Cubic Na4BaSr3As4 from first principles

This crystal was built from NaSrAs (F-43m) by replacing 25% of the Sr by Ba in an ordered pattern.

Method
We optimised the atoms and lattice with plane-wave r2SCAN in our DFT code, keeping the symmetry. For comparison we relaxed it with the hybrid HSE06 (our DFT code), PBEsol (our DFT code) and the hybrid CAM-B3LYP (VASP).

Computing times, on virtual CPUs of a shared AMD EPYC server
Method | k-points | One run
r2SCAN (our DFT code) | 4×4×4 | 34 s on 1 CPU
PBEsol (our DFT code) | 4×4×4 | 28 s on 1 CPU
r2SCAN+SOC (our DFT code) | 4×4×4 | 66 s on 2 CPUs
CAM-B3LYP (VASP) | 2×2×2 | not given
HSE06 (our DFT code) | 2×2×2 | 64 s on 1 CPU
One run is the wall time to compute the 12-atom cell from scratch, at fixed geometry with those k-points, plus any analysis of its bands, orbitals and charges, which differs between methods. Semilocal runs correct the energies, forces and stresses of CAM-B3LYP (VASP) and HSE06 (our DFT code) for a coarse k-mesh, and a single run's time leaves them out.

CAM-B3LYP is a long-range-corrected hybrid that was made for molecules, and leaves out a solid's screening. CAM-B3LYP typically makes a semiconductor's gap 2.5 eV too wide. The HSE06 k-mesh is coarse, which can put its gap about 0.05 eV off.

Structure
data_Na4BaSr3As4
_symmetry_space_group_name_H-M 'P-43m'
_symmetry_Int_Tables_number 215
_cell_length_a 7.271
_cell_length_b 7.271
_cell_length_c 7.271
_cell_angle_alpha 90
_cell_angle_beta 90
_cell_angle_gamma 90
loop_
_atom_site_label
_atom_site_fract_x
_atom_site_fract_y
_atom_site_fract_z
Na1 0 0 0
Na2 0 0.5 0.5
As1 0.2447 0.2447 0.2447
Ba1 0.5 0.5 0.5
Sr1 0 0 0.5

Stability
At 0 K, r2SCAN finds no imaginary vibration at the zone centre. Its r2SCAN energy of mixing from NaSrAs and NaBaAs in the F-43m structure is +5 meV/atom.

Properties
Property | r2SCAN | HSE06 | PBEsol | CAM-B3LYP
Band gap (eV) | 1.55 | 1.75 | 1.06 | 4.29
Formation energy (eV/atom) | −1.038 | −0.957 | −0.833 | n/a
Volume per atom (Å³) | 32.04 | 32.09 | 31.19 | 31.99
Mean static permittivity | 9.7 | n/a | n/a | n/a
Bulk modulus (GPa) | n/a | 30 | 30 | n/a
Harmonic-mean electron mass (m_e) | 0.207 | 0.195 | 0.178 | n/a
Long-wavelength refractive index | 2.41 | n/a | n/a | n/a
Shear modulus (GPa) | n/a | 16 | 15 | n/a
Debye temperature from elasticity (K) | n/a | 225 | 221 | n/a

In r2SCAN the gap is direct in this ordered cell; the valence edge is mainly As p; the conduction edge is mainly Na s and As s.